Crystal record: HfCrAu6 (P4/mmm)

This crystal was modelled from HfCrPt6 (P4/mmm) by replacing Pt by Au.

Method
Structure relaxed by PBEsol in the program VASP. Relaxed separately: the machine-learned potential MACE-MPA-0.

Computing times, on virtual CPUs of a shared Intel Xeon server
Method | k-points | One run
PBEsol (VASP) | 9×9×5 | not given
r2SCAN (VASP) | 9×9×5 | not given
r2SCAN-L (VASP) | 9×9×5 | not given
MACE-MPA-0 | n/a | under 1 s on 1 CPU
PBEsol+DMFT (w2dynamics) | 8×8×4 | 11 min on 8 CPUs
One run is the wall time to compute the 8-atom cell from scratch, at fixed geometry with those k-points, plus any analysis of its bands, orbitals and charges, which differs between methods. DMFT's k-points and times are for primitive cells, which can have fewer atoms, and one run covers its bands and all the iterations of its loop.

The anisotropy is the energy with the spins across an axis, as a mean over such directions, less that with them along it. Here that axis is the crystal's main axis of symmetry. It is the spin-orbit part alone, with no dipolar or shape energy, for a perfectly ordered crystal at 0 K, from the magnetic force theorem on a finer k-mesh than the one listed (in the first method, 16×16×8). In tests on 17 metals, PBEsol gave the measured sign for 16, but came within a factor of two for only 10. Bulk HfCrAu6 was computed with parallel spins. At its relaxed geometry under PBEsol, one antiparallel start ends about 25 meV per magnetic atom lower, so the moment, gap and stability given are not the ground state's.

Structure
The crystal is tetragonal (P4/mmm). Its primitive cell in JSON:
{"lattice_angstrom": [[4.1263, 0.0, 0.0], [0.0, 4.1263, 0.0], [0.0, 0.0, 8.1073]], "species": ["Cr", "Hf", "Au", "Au", "Au", "Au", "Au", "Au"], "fractional": [[0.0, 0.0, 0.5], [0.0, 0.0, 0.0], [0.5, 0.5, 0.0], [0.5, 0.5, 0.5], [0.0, 0.5, 0.2505], [0.0, 0.5, 0.7495], [0.5, 0.0, 0.2505], [0.5, 0.0, 0.7495]]}

Stability
At 0 K, MACE-MPA-0 finds no imaginary vibration in a supercell of 32 atoms.

Properties
Property | Method and value
Formation energy (eV/atom) | PBEsol gives −0.087, MACE-MPA-0 gives −0.092
Spin moment per atom (μB) | PBEsol gives 0.59
Volume per atom (Å³) | PBEsol gives 17.25, MACE-MPA-0 gives 18.23
Magnetocrystalline anisotropy (positive for an easy axis), in meV/atom | PBEsol gives 0.072

It has no band gap in PBEsol, and the states at the Fermi level are mainly Au d and Hf d. Dynamical mean-field theory (PBEsol+DMFT in w2dynamics; U = 4.5 eV and J = 0.7 eV on Cr d) describes the paramagnet at 600 K. Such results depend on U and J. The paramagnet is a metal whose carriers scatter off the localised d electrons of Cr, so no mass enhancement is given. It has unscreened d moments of up to 4.6 μB.